Relaxed structures: Ti2WAl9

In Ti2WAl9, one Al atom in 18 (site 3 of 4) was replaced by Si, Ga or Ge. All runs used one cell of 24 atoms, in which the atoms and the lattice relaxed.

Si substituting for Al (site 3 of 4) in Ti2WAl9 (P4/mmm), 1 in 18, relaxed in PBEsol (VASP):
{"group": "I4mm", "cell": {"a": 5.585, "c": 23.333}, "sites": [["Al", "2a", 0, 0, 0.0004], ["Al", "2a", 0, 0, 0.3354], ["Al", "2a", 0, 0, 0.5004], ["Al", "2a", 0, 0, 0.6643], ["Al", "2a", 0, 0, 0.8353], ["Al", "8c", 0.2491, 0.2491, 0.2493], ["Al", "8c", 0.2495, 0.2495, 0.0814], ["Al", "8c", 0.2498, 0.2498, 0.4194], ["Si", "2a", 0, 0, 0.1631], ["Ti", "4b", 0, 0.5, 0.1664], ["Ti", "4b", 0, 0.5, 0.3323], ["W", "4b", 0, 0.5, 0.0016]]}

Ga substituting for Al (site 3 of 4) in Ti2WAl9 (P4/mmm), 1 in 18, relaxed in PBEsol (VASP):
{"group": "I4mm", "cell": {"a": 5.607, "c": 23.293}, "sites": [["Al", "2a", 0, 0, 0.3357], ["Al", "2a", 0, 0, 0.5], ["Al", "2a", 0, 0, 0.6643], ["Al", "2a", 0, 0, 0.8357], ["Al", "2a", 0, 0, 0], ["Al", "8c", 0.2495, 0.2495, 0.5807], ["Al", "8c", 0.2497, 0.2497, 0.7499], ["Al", "8c", 0.25, 0.25, 0.9194], ["Ga", "2a", 0, 0, 0.1639], ["Ti", "4b", 0, 0.5, 0.1665], ["Ti", "4b", 0, 0.5, 0.333], ["W", "4b", 0, 0.5, 0.0007]]}

Ge substituting for Al (site 3 of 4) in Ti2WAl9 (P4/mmm), 1 in 18, relaxed in PBEsol (VASP):
{"group": "I4mm", "cell": {"a": 5.606, "c": 23.346}, "sites": [["Al", "2a", 0, 0, 0.0003], ["Al", "2a", 0, 0, 0.3356], ["Al", "2a", 0, 0, 0.4997], ["Al", "2a", 0, 0, 0.6643], ["Al", "2a", 0, 0, 0.8359], ["Al", "8c", 0.2482, 0.2482, 0.5803], ["Al", "8c", 0.2491, 0.2491, 0.7503], ["Al", "8c", 0.25, 0.25, 0.9195], ["Ge", "2a", 0, 0, 0.1632], ["Ti", "4b", 0, 0.5, 0.1665], ["Ti", "4b", 0, 0.5, 0.333], ["W", "4b", 0, 0.5, 0.001]]}
